Relaxed structures: SnGe3

Biaxial strain was applied to SnGe3 in the (0001) plane. Positive strain is tensile. The atoms and the rest of the lattice relaxed, so that the only stress is the imposed one.

SnGe3 (P-6m2), -2% biaxial strain in the (0001) plane, relaxed in r2SCAN (VASP):
{"group": "P-6m2", "cell": {"a": 4.09, "c": 13.793}, "sites": [["Ge", "2g", 0, 0, 0.1471], ["Ge", "2g", 0, 0, 0.3243], ["Ge", "2h", "1/3", "2/3", 0.0901], ["Sn", "2i", "2/3", "1/3", 0.3975]]}

SnGe3 (P-6m2), -2% biaxial strain in the (0001) plane, relaxed in PBEsol (GPAW):
{"group": "P-6m2", "cell": {"a": 4.085, "c": 13.781}, "sites": [["Ge", "2g", 0, 0, 0.1472], ["Ge", "2g", 0, 0, 0.3248], ["Ge", "2h", "1/3", "2/3", 0.0902], ["Sn", "2i", "2/3", "1/3", 0.398]]}

SnGe3 (P-6m2), -1% biaxial strain in the (0001) plane, relaxed in r2SCAN (VASP):
{"group": "P-6m2", "cell": {"a": 4.132, "c": 13.742}, "sites": [["Ge", "2g", 0, 0, 0.147], ["Ge", "2g", 0, 0, 0.3251], ["Ge", "2h", "1/3", "2/3", 0.0906], ["Sn", "2i", "2/3", "1/3", 0.397]]}

SnGe3 (P-6m2), -1% biaxial strain in the (0001) plane, relaxed in PBEsol (GPAW):
{"group": "P-6m2", "cell": {"a": 4.127, "c": 13.723}, "sites": [["Ge", "2g", 0, 0, 0.147], ["Ge", "2g", 0, 0, 0.3256], ["Ge", "2h", "1/3", "2/3", 0.0907], ["Sn", "2i", "2/3", "1/3", 0.3974]]}

SnGe3 (P-6m2), +1% biaxial strain in the (0001) plane, relaxed in r2SCAN (VASP):
{"group": "P-6m2", "cell": {"a": 4.215, "c": 13.634}, "sites": [["Ge", "2g", 0, 0, 0.1468], ["Ge", "2g", 0, 0, 0.3268], ["Ge", "2h", "1/3", "2/3", 0.0915], ["Sn", "2i", "2/3", "1/3", 0.3957]]}

SnGe3 (P-6m2), +1% biaxial strain in the (0001) plane, relaxed in PBEsol (GPAW):
{"group": "P-6m2", "cell": {"a": 4.21, "c": 13.601}, "sites": [["Ge", "2g", 0, 0, 0.1467], ["Ge", "2g", 0, 0, 0.3274], ["Ge", "2h", "1/3", "2/3", 0.0918], ["Sn", "2i", "2/3", "1/3", 0.3961]]}

SnGe3 (P-6m2), +2% biaxial strain in the (0001) plane, relaxed in r2SCAN (VASP):
{"group": "P-6m2", "cell": {"a": 4.257, "c": 13.592}, "sites": [["Ge", "2g", 0, 0, 0.1468], ["Ge", "2g", 0, 0, 0.3276], ["Ge", "2h", "1/3", "2/3", 0.0919], ["Sn", "2i", "2/3", "1/3", 0.3953]]}

SnGe3 (P-6m2), +2% biaxial strain in the (0001) plane, relaxed in PBEsol (GPAW):
{"group": "P-6m2", "cell": {"a": 4.252, "c": 13.554}, "sites": [["Ge", "2g", 0, 0, 0.1466], ["Ge", "2g", 0, 0, 0.3281], ["Ge", "2h", "1/3", "2/3", 0.0923], ["Sn", "2i", "2/3", "1/3", 0.3956]]}

SnGe3 (P-6m2), +2% biaxial strain in the (0001) plane, other dimensions held, relaxed in r2SCAN (VASP):
{"group": "P-6m2", "cell": {"a": 4.257, "c": 13.692}, "sites": [["Ge", "2g", 0, 0, 0.147], ["Ge", "2g", 0, 0, 0.3272], ["Ge", "2h", "1/3", "2/3", 0.0917], ["Sn", "2i", "2/3", "1/3", 0.3955]]}

SnGe3 (P-6m2), +2% biaxial strain in the (0001) plane, other dimensions held, relaxed in PBEsol (GPAW):
{"group": "P-6m2", "cell": {"a": 4.252, "c": 13.668}, "sites": [["Ge", "2g", 0, 0, 0.1468], ["Ge", "2g", 0, 0, 0.3277], ["Ge", "2h", "1/3", "2/3", 0.092], ["Sn", "2i", "2/3", "1/3", 0.3958]]}
